VTaTiC3 (P3m1)

This crystal was derived from VTaNbC3 (P3m1; itself made from TaC by substitution) by replacing Nb by Ti.

How was it computed?
The geometry is from PBEsol (VASP, 520 eV cutoff) under symmetry constraints. Values from the machine-learned potential SevenNet-l3i5 follow a separate relaxation.

Computing times, on virtual CPUs of a shared server
Method | k-points | One run
PBEsol (VASP) | 14×14×5 | 2.4 min on 1 CPU
SevenNet-l3i5 | n/a | 1.4 s on 1 CPU
One run is the wall time to compute the 6-atom cell from scratch, at fixed geometry with those k-points, plus any analysis of its bands, orbitals and charges, which differs between methods.

The density of states is a broadened average over interpolated bands, and can be 20% or more from the value at the Fermi level itself. The formation energy's elemental references include diamond-cubic C.

What does the calculation predict?
Method | Formation energy (eV/atom) | Volume per atom (Å³) | Bulk modulus (GPa) | Density of states at E_F (states/eV per atom)
PBEsol | −0.711 | 9.90 | n/a | 0.33
SevenNet-l3i5 | −0.687 | 10.19 | 281 | n/a

It has no band gap in PBEsol.

What is known of its stability?
At 0 K, SevenNet-l3i5 finds no imaginary vibration in a supercell of 24 atoms.

Where are the atoms?
The crystal is trigonal (P3m1). Its primitive cell in extended XYZ format, in Å:
6
Lattice="3.0485 0 0 -1.5243 2.6401 0 0 0 7.3808" pbc="T T T"
C 0 1.76 6.052
C 0 0 3.741
C 1.524 0.88 1.262
V 1.524 0.88 4.902
Ti 0 1.76 2.539
Ta 0 0 7.337